Crystal record: FeIr3Sn4 (R3)

FeIr3Sn4 was modelled from CoNi3Si4 (R3; itself made from NiSi by substitution) by replacing Si by Sn, then replacing Ni by Ir, then replacing Co by Fe.

How was it computed?
The DFT code relaxed the cell in PBEsol, with the DFT code's soft PAW datasets, plane waves to 420 eV, Gaussian smearing of 0.1 eV. That geometry also served for r2SCAN. A copy was also relaxed with the machine-learned potential PET-OMat-S.

Computing times, on virtual CPUs of a shared Intel Xeon (Granite Rapids) server
Method | k-points | One run
PBEsol | 8×8×8 | 2.4 min on 6 CPUs
r2SCAN | 8×8×8 | 2.4 min on 6 CPUs
PET-OMat-S | n/a | under 1 s on 1 CPU
One run is the wall time to compute the 8-atom cell from scratch, at fixed geometry with those k-points, plus any analysis of its bands, orbitals and charges, which differs between methods.

Bulk FeIr3Sn4 was computed with parallel spins. At its relaxed geometry under PBEsol, the lower of two antiparallel starts ends about 15 meV per magnetic atom lower, so the moment, gap and stability given are not the ground state's.

Where are the atoms?
data_FeIr3Sn4
_symmetry_space_group_name_H-M 'R3'
_symmetry_Int_Tables_number 146
_cell_length_a 7.269
_cell_length_b 7.269
_cell_length_c 8.87
_cell_angle_alpha 90
_cell_angle_beta 90
_cell_angle_gamma 120
loop_
_atom_site_label
_atom_site_fract_x
_atom_site_fract_y
_atom_site_fract_z
Sn1 0 0 0.6554
Sn2 0.0488 0.2749 0.1156
Fe1 0 0 0.3536
Ir1 0.6345 0.0664 0.2148

What does the calculation predict?
Property | Method and value
Formation energy (eV/atom) | PBEsol gives −0.019, PET-OMat-S gives 0.004
Spin moment per atom (μB) | PBEsol gives 0.17, r2SCAN gives 0.22
Volume per atom (Å³) | PBEsol gives 16.91, PET-OMat-S gives 17.48
Bulk modulus (GPa) | PET-OMat-S gives 154

It has no band gap in PBEsol, and the states at the Fermi level are mainly Fe d and Ir d.

What is known of its stability?
At 0 K, PET-OMat-S finds no imaginary vibration in a supercell of 64 atoms.